Relaxed structures: TaSi3C2Ge2

In TaSi3C2Ge2, every Ta atom was replaced by Hf or Pb. Each began in the structure of TaSi3C2Ge2, and the atoms and the lattice relaxed within its symmetry.

TaSi3C2Ge2 (P3m1), unstable to distortion according to a learned potential, relaxed in r2SCAN+rVV10:
{"group": "P3m1", "cell": {"a": 2.999, "c": 15.211}, "sites": [["C", "1a", 0, 0, 0.4575], ["C", "1b", "1/3", "2/3", 0.2915], ["Ge", "1a", 0, 0, 0.0861], ["Ge", "1c", "2/3", "1/3", 0.744], ["Si", "1a", 0, 0, 0.2499], ["Si", "1b", "1/3", "2/3", 0.4177], ["Si", "1c", "2/3", "1/3", 0.9098], ["Ta", "1a", 0, 0, 0.5955]]}

PbSi3C2Ge2 (P3m1), unstable to distortion according to a learned potential, relaxed in rVV10:
{"group": "P3m1", "cell": {"a": 3.226, "c": 15.24}, "sites": [["C", "1a", 0, 0, 0.427], ["C", "1b", "1/3", "2/3", 0.264], ["Ge", "1a", 0, 0, 0.0676], ["Ge", "1c", "2/3", "1/3", 0.8072], ["Pb", "1a", 0, 0, 0.5916], ["Si", "1a", 0, 0, 0.2306], ["Si", "1b", "1/3", "2/3", 0.3958], ["Si", "1c", "2/3", "1/3", 0.9681]]}
